Relaxed structures: NaSc2BiO6

Hydrostatic pressure was applied to NaSc2BiO6. The atoms and the lattice relaxed at each pressure.

NaSc2BiO6 (R3), relaxed in optPBE-vdW (VASP):
{"group": "R3", "cell": {"a": 5.548, "c": 14.848}, "sites": [["Bi", "3a", 0, 0, 0.5186], ["Na", "3a", 0, 0, 0.0009], ["O", "9b", 0.0235, 0.3455, 0.7921], ["O", "9b", 0.0781, 0.7192, 0.287], ["Sc", "3a", 0, 0, 0.2224], ["Sc", "3a", 0, 0, 0.7236]]}

NaSc2BiO6 (R3), relaxed in revPBE0+SOC (our DFT code):
{"group": "R3", "cell": {"a": 5.495, "c": 14.785}, "sites": [["Bi", "3a", 0, 0, 0.4796], ["Na", "3a", 0, 0, 0.0007], ["O", "9b", 0.0046, 0.3246, 0.8733], ["O", "9b", 0.0281, 0.613, 0.0476], ["Sc", "3a", 0, 0, 0.2762], ["Sc", "3a", 0, 0, 0.7782]]}

NaSc2BiO6 (R3), at 4 GPa, relaxed in HSE06 (our DFT code):
{"group": "R3", "cell": {"a": 5.423, "c": 14.501}, "sites": [["Bi", "3a", 0, 0, 0.5195], ["Na", "3a", 0, 0, 0.0016], ["O", "9b", 0.0171, 0.3463, 0.7923], ["O", "9b", 0.0764, 0.7145, 0.2862], ["Sc", "3a", 0, 0, 0.2222], ["Sc", "3a", 0, 0, 0.7241]]}

NaSc2BiO6 (R3), at 4 GPa, relaxed in PBEsol (our DFT code):
{"group": "R3", "cell": {"a": 5.431, "c": 14.441}, "sites": [["Bi", "3a", 0, 0, 0.5184], ["Na", "3a", 0, 0, 0.0006], ["O", "9b", 0.0238, 0.3483, 0.7916], ["O", "9b", 0.0769, 0.7173, 0.2874], ["Sc", "3a", 0, 0, 0.2224], ["Sc", "3a", 0, 0, 0.7243]]}

NaSc2BiO6 (R3), at 4 GPa, relaxed in r2SCAN (our DFT code):
{"group": "R3", "cell": {"a": 5.436, "c": 14.491}, "sites": [["Bi", "3a", 0, 0, 0.5188], ["Na", "3a", 0, 0, 0.0025], ["O", "9b", 0.0211, 0.3482, 0.7916], ["O", "9b", 0.0745, 0.7135, 0.2866], ["Sc", "3a", 0, 0, 0.2226], ["Sc", "3a", 0, 0, 0.7242]]}

NaSc2BiO6 (R3), at 4 GPa, relaxed in optPBE-vdW (VASP):
{"group": "R3", "cell": {"a": 5.498, "c": 14.635}, "sites": [["Bi", "3a", 0, 0, 0.4821], ["Na", "3a", 0, 0, 0.9984], ["O", "9b", 0.0104, 0.3182, 0.8753], ["O", "9b", 0.0259, 0.6183, 0.046], ["Sc", "3a", 0, 0, 0.2761], ["Sc", "3a", 0, 0, 0.7771]]}

NaSc2BiO6 (R3), at 4 GPa, relaxed in revPBE0+SOC (our DFT code):
{"group": "R3", "cell": {"a": 5.447, "c": 14.588}, "sites": [["Bi", "3a", 0, 0, 0.5198], ["Na", "3a", 0, 0, 0.0006], ["O", "9b", 0.0158, 0.3451, 0.7926], ["O", "9b", 0.0779, 0.7163, 0.2861], ["Sc", "3a", 0, 0, 0.2221], ["Sc", "3a", 0, 0, 0.724]]}

NaSc2BiO6 (R3), at 8 GPa, relaxed in HSE06 (our DFT code):
{"group": "R3", "cell": {"a": 5.384, "c": 14.327}, "sites": [["Bi", "3a", 0, 0, 0.4811], ["Na", "3a", 0, 0, 0.9976], ["O", "9b", 0.0038, 0.3179, 0.8751], ["O", "9b", 0.0287, 0.6222, 0.0468], ["Sc", "3a", 0, 0, 0.2756], ["Sc", "3a", 0, 0, 0.7774]]}

NaSc2BiO6 (R3), at 8 GPa, relaxed in PBEsol (our DFT code):
{"group": "R3", "cell": {"a": 5.392, "c": 14.249}, "sites": [["Bi", "3a", 0, 0, 0.4823], ["Na", "3a", 0, 0, 0.9988], ["O", "9b", 0.0081, 0.3156, 0.8757], ["O", "9b", 0.0267, 0.6198, 0.0456], ["Sc", "3a", 0, 0, 0.2753], ["Sc", "3a", 0, 0, 0.7769]]}

NaSc2BiO6 (R3), at 8 GPa, relaxed in optPBE-vdW (VASP):
{"group": "R3", "cell": {"a": 5.456, "c": 14.437}, "sites": [["Bi", "3a", 0, 0, 0.4827], ["Na", "3a", 0, 0, 0.9979], ["O", "9b", 0.0096, 0.3157, 0.8759], ["O", "9b", 0.0262, 0.6218, 0.0456], ["Sc", "3a", 0, 0, 0.2757], ["Sc", "3a", 0, 0, 0.7766]]}

NaSc2BiO6 (R3), at 8 GPa, relaxed in revPBE0+SOC (our DFT code):
{"group": "R3", "cell": {"a": 5.407, "c": 14.405}, "sites": [["Bi", "3a", 0, 0, 0.4809], ["Na", "3a", 0, 0, 0.9985], ["O", "9b", 0.0037, 0.319, 0.8747], ["O", "9b", 0.0285, 0.6206, 0.0468], ["Sc", "3a", 0, 0, 0.2757], ["Sc", "3a", 0, 0, 0.7775]]}

NaSc2BiO6 (R3), at 16 GPa, relaxed in HSE06 (our DFT code):
{"group": "R3", "cell": {"a": 5.321, "c": 14.006}, "sites": [["Bi", "3a", 0, 0, 0.5178], ["Na", "3a", 0, 0, 0.0032], ["O", "9b", 0.0227, 0.3531, 0.7905], ["O", "9b", 0.068, 0.7054, 0.2871], ["Sc", "3a", 0, 0, 0.2237], ["Sc", "3a", 0, 0, 0.7253]]}

NaSc2BiO6 (R3), at 16 GPa, relaxed in PBEsol (our DFT code):
{"group": "R3", "cell": {"a": 5.33, "c": 13.894}, "sites": [["Bi", "3a", 0, 0, 0.4837], ["Na", "3a", 0, 0, 0.9985], ["O", "9b", 0.0067, 0.3107, 0.8769], ["O", "9b", 0.0277, 0.626, 0.0449], ["Sc", "3a", 0, 0, 0.2741], ["Sc", "3a", 0, 0, 0.7755]]}

NaSc2BiO6 (R3), at 16 GPa, relaxed in r2SCAN (our DFT code):
{"group": "R3", "cell": {"a": 5.335, "c": 13.982}, "sites": [["Bi", "3a", 0, 0, 0.4831], ["Na", "3a", 0, 0, 0.9963], ["O", "9b", 0.0045, 0.3115, 0.8768], ["O", "9b", 0.0288, 0.6291, 0.0458], ["Sc", "3a", 0, 0, 0.2744], ["Sc", "3a", 0, 0, 0.7757]]}

NaSc2BiO6 (R3), at 16 GPa, relaxed in optPBE-vdW (VASP):
{"group": "R3", "cell": {"a": 5.389, "c": 14.075}, "sites": [["Bi", "3a", 0, 0, 0.516], ["Na", "3a", 0, 0, 0.0024], ["O", "9b", 0.0305, 0.3556, 0.7897], ["O", "9b", 0.0662, 0.7057, 0.2884], ["Sc", "3a", 0, 0, 0.2247], ["Sc", "3a", 0, 0, 0.7254]]}

NaSc2BiO6 (R3), at 16 GPa, relaxed in revPBE0+SOC (our DFT code):
{"group": "R3", "cell": {"a": 5.341, "c": 14.078}, "sites": [["Bi", "3a", 0, 0, 0.482], ["Na", "3a", 0, 0, 0.9974], ["O", "9b", 0.0028, 0.3145, 0.8759], ["O", "9b", 0.0291, 0.6265, 0.0463], ["Sc", "3a", 0, 0, 0.2749], ["Sc", "3a", 0, 0, 0.7765]]}
